Relaxed structures: In3Ga2AlP6

Shear strain was applied to In3Ga2AlP6 between [010] and [100]. The strain is the decrease of the right angle between them, in hundredths of a radian. Indices refer to the conventional cell of the ordered crystal (Pm). Only the atoms relaxed in the strained cells.

In3Ga2AlP6 (Pm), relaxed in r2SCAN (VASP):
{"group": "Pm", "cell": {"a": 5.685, "b": 4.005, "c": 12.051, "beta": 90.03}, "sites": [["Al", "1b", 0.4977, 0.5, 0.4929], ["Ga", "1a", 0.001, 0, 0.0047], ["Ga", "1a", 0.9968, 0, 0.3351], ["In", "1a", 0.9998, 0, 0.6594], ["In", "1b", 0.499, 0.5, 0.1717], ["In", "1b", 0.5012, 0.5, 0.8364], ["P", "1a", 0.7304, 0, 0.488], ["P", "1a", 0.7702, 0, 0.8416], ["P", "1a", 0.7721, 0, 0.1691], ["P", "1b", 0.2297, 0.5, 0.0033], ["P", "1b", 0.2312, 0.5, 0.3419], ["P", "1b", 0.271, 0.5, 0.656]]}

In3Ga2AlP6 (Pm), +2.25% shear strain between [010] and [100], relaxed in r2SCAN (VASP):
12
Lattice="0.0639 5.6868 -0.0005 4.0055 0.0451 0 -0.0001 -0.0053 -12.0449" pbc="T T T"
In 2.052 2.869 -10.075
P 4.047 4.421 -10.138
P 2.01 1.56 -7.902
In 0.078 5.682 -7.942
Al 2.038 2.85 -5.937
P 4.041 4.196 -5.878
P 2.007 1.336 -4.118
Ga 0.067 5.667 -4.037
In 2.051 2.859 -2.069
P 4.049 4.435 -2.037
Ga 0.002 0.006 -0.056
P 2.004 1.329 -0.039

In3Ga2AlP6 (Pm), +2.25% shear strain between [010] and [100], relaxed in PBEsol (VASP):
12
Lattice="0.0637 5.6654 0 3.9951 0.0449 0 -0.0001 -0.0062 -12.0105" pbc="T T T"
P 4.037 4.401 -10.107
In 2.048 2.855 -10.048
P 2.005 1.551 -7.885
In 0.079 5.659 -7.921
Al 2.035 2.843 -5.92
P 4.031 4.188 -5.86
P 1.999 1.328 -4.101
Ga 0.065 5.649 -4.021
In 2.046 2.848 -2.062
P 4.038 4.415 -2.031
Ga 0.003 0.004 -0.056
P 1.999 1.322 -0.04

In3Ga2AlP6 (Pm), +4.5% shear strain between [010] and [100], relaxed in r2SCAN (VASP):
12
Lattice="0.1278 5.6868 -0.0005 4.0055 0.0902 0 -0.0001 -0.0053 -12.0449" pbc="T T T"
In 2.103 2.891 -10.075
P 4.091 4.466 -10.137
P 2.018 1.583 -7.902
In 0.158 5.682 -7.942
Al 2.072 2.872 -5.937
P 4.075 4.242 -5.879
P 2.008 1.359 -4.117
Ga 0.13 5.665 -4.037
In 2.1 2.881 -2.068
P 4.093 4.48 -2.037
Ga 0.007 0.005 -0.056
P 2.007 1.352 -0.039

In3Ga2AlP6 (Pm), +4.5% shear strain between [010] and [100], relaxed in PBEsol (VASP):
12
Lattice="0.1275 5.6654 0 3.9951 0.0899 0 -0.0001 -0.0062 -12.0105" pbc="T T T"
P 4.08 4.447 -10.106
In 2.099 2.877 -10.048
P 2.012 1.574 -7.885
In 0.158 5.659 -7.92
Al 2.072 2.864 -5.92
P 4.067 4.233 -5.861
P 2 1.352 -4.101
Ga 0.129 5.648 -4.021
In 2.095 2.87 -2.063
P 4.081 4.461 -2.031
Ga 0.006 0.004 -0.056
P 2 1.346 -0.04

In3Ga2AlP6 (Pm), +6.75% shear strain between [010] and [100], relaxed in r2SCAN (VASP):
12
Lattice="0.1917 5.6868 -0.0005 4.0055 0.1353 0 -0.0002 -0.0053 -12.0449" pbc="T T T"
In 2.155 2.913 -10.075
P 4.135 4.512 -10.136
P 2.027 1.607 -7.903
In 0.238 5.682 -7.942
Al 2.107 2.893 -5.937
P 4.11 4.287 -5.88
P 2.008 1.383 -4.117
Ga 0.192 5.663 -4.037
In 2.15 2.903 -2.068
P 4.138 4.526 -2.037
Ga 0.01 0.004 -0.056
P 2.009 1.377 -0.039

In3Ga2AlP6 (Pm), +6.75% shear strain between [010] and [100], relaxed in PBEsol (VASP):
12
Lattice="0.1912 5.6654 0 3.9951 0.1348 0 -0.0002 -0.0062 -12.0105" pbc="T T T"
P 4.123 4.493 -10.105
In 2.15 2.9 -10.048
P 2.019 1.597 -7.886
In 0.236 5.658 -7.92
Al 2.108 2.885 -5.921
P 4.102 4.278 -5.862
P 2 1.376 -4.101
Ga 0.194 5.646 -4.021
In 2.144 2.891 -2.063
P 4.124 4.506 -2.03
Ga 0.01 0.003 -0.056
P 2.001 1.37 -0.04
